Magnetic moments of Tm3Co6Sn5 (Immm)

The starting structure is Materials Project mp-1207963.

VASP relaxed the atoms and the lattice in PBE, with PBE PAW potentials (Co, Sn_d, Tm_3), a 520 eV cutoff, Gaussian smearing of 0.1 eV and 6×3×2 k-points along the computed cell's own vectors. The spins are collinear and spin–orbit coupling is left out, so no moment has an orbital part. An atom's moment is the part within a sphere round it, so the atoms' moments needn't add up to the cell's. In a test, such moments on V to Ni lay typically 0.2 to 0.4 μB from measured ordered moments. In a test, a search of spin orders like the one below ended with antiparallel spins for three in four known antiferromagnets, and with parallel ones for seven in eight ferromagnets.

Computing times, on virtual CPUs of a shared Intel Xeon server
Method | k-points | Work | Runs | Total CPU time
PBE (VASP) | 6×3×2 | 1 cell of 28 atoms, relaxed | 12 | 41 h
A total includes any relaxation, mostly from another method's geometry, and further runs for band edges, spin states, other properties or references, whose cells and meshes can differ.

The 4f electrons of Tm are frozen in the core, as in Tm³⁺, so no computed moment includes theirs. By Hund's rules the free ion has 7 μB, from spin and orbit together, and a crystal's field can lower that. The PBE formation energy is against the pure elements, each relaxed by the same method, and has no fitted corrections. In a test on known compounds, such values lay typically 0.05 eV per atom from measured enthalpies, and over 0.18 in one case of ten. It doesn't show whether the crystal is stable against other compounds.

The crystal is orthorhombic (Immm). Its 28-atom cell in extended XYZ format, in Å:
28
Lattice="4.2945 0 0 0 9.6044 0 0 0 12.3139" pbc="T T T"
Co 0 1.92 6.157
Co 0 7.684 6.157
Co 2.147 7.412 7.477
Co 2.147 2.192 4.837
Co 2.147 2.192 7.477
Co 2.147 7.412 4.837
Co 2.147 6.722 0
Co 2.147 2.882 0
Co 0 2.61 1.32
Co 0 6.994 10.994
Co 0 6.994 1.32
Co 0 2.61 10.994
Sn 2.147 8.095 10.118
Sn 2.147 1.51 2.196
Sn 2.147 1.51 10.118
Sn 2.147 8.095 2.196
Sn 2.147 0 6.157
Sn 0 3.292 3.961
Sn 0 6.312 8.353
Sn 0 6.312 3.961
Sn 0 3.292 8.353
Sn 0 4.802 0
Tm 0 0 0
Tm 0 0 3.924
Tm 0 0 8.39
Tm 2.147 4.802 6.157
Tm 2.147 4.802 10.081
Tm 2.147 4.802 2.233

Spin moments in μB, without the 4f electrons of Tm, in the same order of atoms:
PBE: 1.32 1.32 0.65 0.65 0.65 0.65 −1.32 −1.32 −0.65 −0.65 −0.65 −0.65 0.00 0.00 0.00 0.00 −0.01 0.00 0.00 0.00 0.00 0.01 0.05 −0.06 −0.06 −0.05 0.06 0.06

Net spin moment of the 28-atom cell, without the 4f electrons of Tm: PBE gives 0.00 μB
Formation energy: PBE gives −0.327 eV/atom
Volume: PBE gives 18.14 Å³ per atom

In PBE the state given has antiparallel spins that cancel, and no gap or one of under 0.1 eV. Its spins started with sizes of 2.5 μB on some of the Co. The cell was doubled to hold this order. The crystal was first relaxed from a start with parallel spins, and two other patterns of signs were then tried at that geometry. The lower lay 3 meV per atom of Co below the first state, so it was relaxed in its turn and is the one given. The first had parallel spins, with a net moment of 4.22 μB for this cell. So small a difference leaves the true order open. The relaxation kept the symmetry of the atoms and their starting spins. Any distortions of under 0.02 Å were then averaged out.